Relaxed structures: ScRh

One point defect at a time was put into ScRh: Sc vacancy; Rh-on-Sc antisite; Rh vacancy. The perfect cell has 32 atoms. Its lattice was held, and the atoms relaxed.

ScRh (Pm-3m), relaxed in r2SCAN+D3(BJ)-ATM (our DFT code):
{"group": "Pm-3m", "cell": {"a": 3.201}, "sites": [["Rh", "1a", 0, 0, 0], ["Sc", "1b", 0.5, 0.5, 0.5]]}

A neutral Rh-on-Sc antisite in ScRh (Pm-3m), 32-atom cell, spin-polarized, relaxed in r2SCAN (our DFT code):
{"group": "Fm-3m", "cell": {"a": 12.842}, "sites": [["Rh", "4a", 0, 0, 0], ["Rh", "32f", 0.1244, 0.1244, 0.3756], ["Rh", "32f", 0.1271, 0.1271, 0.1271], ["Sc", "4b", 0, 0, 0.5], ["Sc", "8c", 0.25, 0.25, 0.25], ["Sc", "24d", 0, 0.25, 0.25], ["Sc", "24e", 0, 0, 0.2394]]}

A neutral Rh-on-Sc antisite in ScRh (Pm-3m), 32-atom cell, spin-polarized, relaxed in PBEsol (GPAW):
{"group": "Fm-3m", "cell": {"a": 12.764}, "sites": [["Rh", "4a", 0, 0, 0], ["Rh", "32f", 0.1244, 0.1244, 0.3756], ["Rh", "32f", 0.1272, 0.1272, 0.1272], ["Sc", "4b", 0, 0, 0.5], ["Sc", "8c", 0.25, 0.25, 0.25], ["Sc", "24d", 0, 0.25, 0.25], ["Sc", "24e", 0, 0, 0.2395]]}

A neutral Rh-on-Sc antisite in ScRh (Pm-3m), 32-atom cell, spin-polarized, relaxed in r2SCAN+D3(BJ)-ATM (our DFT code):
{"group": "Fm-3m", "cell": {"a": 12.803}, "sites": [["Rh", "4a", 0, 0, 0], ["Rh", "32f", 0.1244, 0.1244, 0.3756], ["Rh", "32f", 0.1271, 0.1271, 0.1271], ["Sc", "4b", 0, 0, 0.5], ["Sc", "8c", 0.25, 0.25, 0.25], ["Sc", "24d", 0, 0.25, 0.25], ["Sc", "24e", 0, 0, 0.2395]]}

A neutral Rh vacancy in ScRh (Pm-3m), 32-atom cell, spin-polarized, relaxed in r2SCAN (our DFT code):
{"group": "Fm-3m", "cell": {"a": 12.842}, "sites": [["Rh", "4b", 0, 0, 0.5], ["Rh", "8c", 0.25, 0.25, 0.25], ["Rh", "24d", 0, 0.25, 0.25], ["Rh", "24e", 0, 0, 0.2513], ["Sc", "32f", 0.1232, 0.1232, 0.1232], ["Sc", "32f", 0.1251, 0.1251, 0.3749]]}

A neutral Rh vacancy in ScRh (Pm-3m), 32-atom cell, spin-polarized, relaxed in PBEsol (GPAW):
{"group": "Fm-3m", "cell": {"a": 12.764}, "sites": [["Rh", "4b", 0, 0, 0.5], ["Rh", "8c", 0.25, 0.25, 0.25], ["Rh", "24d", 0, 0.25, 0.25], ["Rh", "24e", 0, 0, 0.2515], ["Sc", "32f", 0.1231, 0.1231, 0.1231], ["Sc", "32f", 0.1252, 0.1252, 0.3748]]}

A neutral Rh vacancy in ScRh (Pm-3m), 32-atom cell, spin-polarized, relaxed in r2SCAN+D3(BJ)-ATM (our DFT code):
{"group": "Fm-3m", "cell": {"a": 12.803}, "sites": [["Rh", "4b", 0, 0, 0.5], ["Rh", "8c", 0.25, 0.25, 0.25], ["Rh", "24d", 0, 0.25, 0.25], ["Rh", "24e", 0, 0, 0.2513], ["Sc", "32f", 0.1231, 0.1231, 0.1231], ["Sc", "32f", 0.1252, 0.1252, 0.3748]]}
